Relaxed structures: Al6PAs4Sb

One point defect at a time was put into Al6PAs4Sb: As vacancy (site 3 of 4); P-on-Sb antisite. The perfect cell has 48 atoms. Its lattice was held, and the atoms relaxed.

Al6PAs4Sb (P3m1), relaxed in PBE (VASP):
{"group": "P3m1", "cell": {"a": 4.083, "c": 20.036}, "sites": [["Al", "1a", 0, 0, 0.5014], ["Al", "1a", 0, 0, 0.9952], ["Al", "1b", "1/3", "2/3", 0.1592], ["Al", "1b", "1/3", "2/3", 0.6661], ["Al", "1c", "2/3", "1/3", 0.3467], ["Al", "1c", "2/3", "1/3", 0.8306], ["As", "1a", 0, 0, 0.8712], ["As", "1b", "1/3", "2/3", 0.0356], ["As", "1b", "1/3", "2/3", 0.5422], ["As", "1c", "2/3", "1/3", 0.7067], ["P", "1a", 0, 0, 0.3822], ["Sb", "1c", "2/3", "1/3", 0.213]]}

A neutral As vacancy (site 3 of 4) in Al6PAs4Sb (P3m1), 48-atom cell, spin-polarized, relaxed in PBE (VASP):
{"group": "P3m1", "cell": {"a": 8.166, "c": 20.036}, "sites": [["Al", "1a", 0, 0, 0.3486], ["Al", "1a", 0, 0, 0.7996], ["Al", "1b", "1/3", "2/3", 0.1537], ["Al", "1b", "1/3", "2/3", 0.668], ["Al", "1c", "2/3", "1/3", 0.5092], ["Al", "1c", "2/3", "1/3", 0.993], ["Al", "3d", 0.0041, 0.502, 0.8314], ["Al", "3d", 0.1637, 0.3274, 0.9893], ["Al", "3d", 0.166, 0.3321, 0.5047], ["Al", "3d", 0.3201, 0.16, 0.675], ["Al", "3d", 0.333, 0.1665, 0.1574], ["Al", "3d", 0.5002, 0.0004, 0.3489], ["As", "1b", "1/3", "2/3", 0.0282], ["As", "1b", "1/3", "2/3", 0.5438], ["As", "1c", "2/3", "1/3", 0.8699], ["As", "3d", 0.0009, 0.5005, 0.7083], ["As", "3d", 0.1595, 0.3189, 0.8645], ["As", "3d", 0.3283, 0.1641, 0.5488], ["As", "3d", 0.3328, 0.1664, 0.0338], ["P", "1c", "2/3", "1/3", 0.3866], ["P", "3d", 0.1664, 0.3328, 0.3844], ["Sb", "1a", 0, 0, 0.2139], ["Sb", "3d", 0.002, 0.501, 0.2131]]}

A neutral P-on-Sb antisite in Al6PAs4Sb (P3m1), 48-atom cell, relaxed in PBE (VASP):
{"group": "P3m1", "cell": {"a": 8.166, "c": 20.036}, "sites": [["Al", "1a", 0, 0, 0.0011], ["Al", "1a", 0, 0, 0.5002], ["Al", "1b", "1/3", "2/3", 0.336], ["Al", "1b", "1/3", "2/3", 0.8306], ["Al", "1c", "2/3", "1/3", 0.1593], ["Al", "1c", "2/3", "1/3", 0.6647], ["Al", "3d", 0.0013, 0.5006, 0.9961], ["Al", "3d", 0.0026, 0.5013, 0.4989], ["Al", "3d", 0.1666, 0.3333, 0.6655], ["Al", "3d", 0.1781, 0.3562, 0.1644], ["Al", "3d", 0.3323, 0.1661, 0.8316], ["Al", "3d", 0.3344, 0.1672, 0.3455], ["As", "1a", 0, 0, 0.8752], ["As", "1b", "1/3", "2/3", 0.7064], ["As", "1c", "2/3", "1/3", 0.0356], ["As", "1c", "2/3", "1/3", 0.5392], ["As", "3d", 0.0005, 0.5003, 0.8719], ["As", "3d", 0.1667, 0.3334, 0.5413], ["As", "3d", 0.1688, 0.3377, 0.0397], ["As", "3d", 0.3333, 0.1666, 0.7068], ["P", "1a", 0, 0, 0.381], ["P", "1b", "1/3", "2/3", 0.2121], ["P", "3d", 0.0039, 0.502, 0.3788], ["Sb", "3d", 0.3322, 0.1661, 0.2123]]}
